Relaxed structures: Pb3SnTe4

In Pb3SnTe4, one Te atom in 16 (next to 3 Pb and 3 Sn) was replaced by Se, Sb or I. All runs used one cell of 32 atoms, in which the atoms and the lattice relaxed.

Pb3SnTe4 (R-3m), relaxed in PBEsol (VASP):
{"group": "R-3m", "cell": {"a": 4.528, "c": 44.414}, "sites": [["Pb", "3a", 0, 0, 0], ["Pb", "6c", 0, 0, 0.2489], ["Sn", "3b", 0, 0, 0.5], ["Te", "6c", 0, 0, 0.1269], ["Te", "6c", 0, 0, 0.3756]]}

Se substituting for Te (next to 3 Pb and 3 Sn) in Pb3SnTe4 (R-3m), 1 in 16, relaxed in r2SCAN (VASP) (doubtful: the cells may differ in a second way, such as a distortion that only some of them made, so their differences needn't come from the stated change):
{"group": "R3m", "cell": {"a": 9.145, "c": 45.286}, "sites": [["Pb", "3a", 0, 0, 0.0012], ["Pb", "3a", 0, 0, 0.2503], ["Pb", "3a", 0, 0, 0.7523], ["Pb", "9b", 0.0036, 0.5018, 0.0017], ["Pb", "9b", 0.0071, 0.5035, 0.7535], ["Pb", "9b", 0.1669, 0.3339, 0.583], ["Se", "3a", 0, 0, 0.8697], ["Sn", "3a", 0, 0, 0.5015], ["Sn", "9b", 0.0175, 0.5088, 0.5028], ["Te", "3a", 0, 0, 0.1269], ["Te", "3a", 0, 0, 0.374], ["Te", "3a", 0, 0, 0.6207], ["Te", "9b", 0.0004, 0.5002, 0.6227], ["Te", "9b", 0.1667, 0.3334, 0.7073], ["Te", "9b", 0.1668, 0.3337, 0.2049], ["Te", "9b", 0.1671, 0.3341, 0.4587]]}

Se substituting for Te (next to 3 Pb and 3 Sn) in Pb3SnTe4 (R-3m), 1 in 16, relaxed in PBEsol (VASP):
{"group": "R3m", "cell": {"a": 9.025, "c": 44.28}, "sites": [["Pb", "3a", 0, 0, 0.0001], ["Pb", "3a", 0, 0, 0.249], ["Pb", "3a", 0, 0, 0.7512], ["Pb", "9b", 0.004, 0.502, 0.7519], ["Pb", "9b", 0.167, 0.334, 0.3332], ["Pb", "9b", 0.1705, 0.341, 0.5812], ["Se", "3a", 0, 0, 0.8723], ["Sn", "3a", 0, 0, 0.5003], ["Sn", "9b", 0.0122, 0.5061, 0.5017], ["Te", "3a", 0, 0, 0.1289], ["Te", "3a", 0, 0, 0.3753], ["Te", "3a", 0, 0, 0.6217], ["Te", "9b", 0.0001, 0.5, 0.6241], ["Te", "9b", 0.1667, 0.3334, 0.7086], ["Te", "9b", 0.1668, 0.3336, 0.46], ["Te", "9b", 0.1668, 0.3336, 0.2062]]}

Sb substituting for Te (next to 3 Pb and 3 Sn) in Pb3SnTe4 (R-3m), 1 in 16, relaxed in r2SCAN (VASP) (doubtful: the cells may differ in a second way, such as a distortion that only some of them made, so their differences needn't come from the stated change):
{"group": "R3m", "cell": {"a": 9.118, "c": 45.377}, "sites": [["Pb", "3a", 0, 0, 0.2478], ["Pb", "3a", 0, 0, 0.7499], ["Pb", "3a", 0, 0, 0.9988], ["Pb", "9b", 0.0004, 0.5002, 0.9991], ["Pb", "9b", 0.0056, 0.5028, 0.7507], ["Pb", "9b", 0.1684, 0.3369, 0.5806], ["Sb", "3a", 0, 0, 0.1274], ["Sn", "3a", 0, 0, 0.4995], ["Sn", "9b", 0.1719, 0.3438, 0.8308], ["Te", "3a", 0, 0, 0.3768], ["Te", "3a", 0, 0, 0.626], ["Te", "3a", 0, 0, 0.8748], ["Te", "9b", 0.0005, 0.5002, 0.3768], ["Te", "9b", 0.1667, 0.3334, 0.2077], ["Te", "9b", 0.1667, 0.3334, 0.959], ["Te", "9b", 0.1667, 0.3334, 0.4615]]}

Sb substituting for Te (next to 3 Pb and 3 Sn) in Pb3SnTe4 (R-3m), 1 in 16, relaxed in PBEsol (VASP):
{"group": "R3m", "cell": {"a": 9.003, "c": 44.541}, "sites": [["Pb", "3a", 0, 0, 0], ["Pb", "3a", 0, 0, 0.2489], ["Pb", "3a", 0, 0, 0.751], ["Pb", "9b", 0.0016, 0.5008, 0.0001], ["Pb", "9b", 0.007, 0.5035, 0.7519], ["Pb", "9b", 0.1678, 0.3356, 0.5817], ["Sb", "3a", 0, 0, 0.1271], ["Sn", "3a", 0, 0, 0.5001], ["Sn", "9b", 0.1706, 0.3412, 0.8319], ["Te", "3a", 0, 0, 0.3758], ["Te", "3a", 0, 0, 0.6246], ["Te", "3a", 0, 0, 0.8733], ["Te", "9b", 0.0001, 0.5, 0.1271], ["Te", "9b", 0.0001, 0.5001, 0.6246], ["Te", "9b", 0.0007, 0.5003, 0.3757], ["Te", "9b", 0.1667, 0.3335, 0.2066]]}

I substituting for Te (next to 3 Pb and 3 Sn) in Pb3SnTe4 (R-3m), 1 in 16, relaxed in r2SCAN (VASP) (doubtful: two programs disagree under PBEsol):
{"group": "R3m", "cell": {"a": 9.253, "c": 44.805}, "sites": [["I", "3a", 0, 0, 0.8738], ["Pb", "3a", 0, 0, 0.0004], ["Pb", "3a", 0, 0, 0.2492], ["Pb", "3a", 0, 0, 0.7517], ["Pb", "9b", 0.0014, 0.5007, 0.0009], ["Pb", "9b", 0.0103, 0.5051, 0.251], ["Pb", "9b", 0.1703, 0.3406, 0.084], ["Sn", "3a", 0, 0, 0.5004], ["Sn", "9b", 0.1751, 0.3502, 0.8317], ["Te", "3a", 0, 0, 0.1259], ["Te", "3a", 0, 0, 0.3751], ["Te", "3a", 0, 0, 0.6248], ["Te", "9b", 0.0003, 0.5002, 0.1265], ["Te", "9b", 0.0004, 0.5002, 0.8728], ["Te", "9b", 0.1667, 0.3334, 0.9575], ["Te", "9b", 0.1667, 0.3335, 0.7087]]}

I substituting for Te (next to 3 Pb and 3 Sn) in Pb3SnTe4 (R-3m), 1 in 16, relaxed in PBEsol (VASP) (doubtful: two programs disagree under PBEsol):
{"group": "R3m", "cell": {"a": 9.111, "c": 44.256}, "sites": [["I", "3a", 0, 0, 0.1265], ["Pb", "3a", 0, 0, 0.2488], ["Pb", "3a", 0, 0, 0.7511], ["Pb", "3a", 0, 0, 0.9999], ["Pb", "9b", 0.0052, 0.5026, 0.2495], ["Pb", "9b", 0.168, 0.336, 0.3328], ["Pb", "9b", 0.1722, 0.3445, 0.0828], ["Sn", "3a", 0, 0, 0.4998], ["Sn", "9b", 0.0139, 0.5069, 0.5017], ["Te", "3a", 0, 0, 0.3747], ["Te", "3a", 0, 0, 0.6246], ["Te", "3a", 0, 0, 0.8742], ["Te", "9b", 0, 0.5, 0.1269], ["Te", "9b", 0.0001, 0.5001, 0.6244], ["Te", "9b", 0.0002, 0.5001, 0.8731], ["Te", "9b", 0.1667, 0.3334, 0.7089]]}
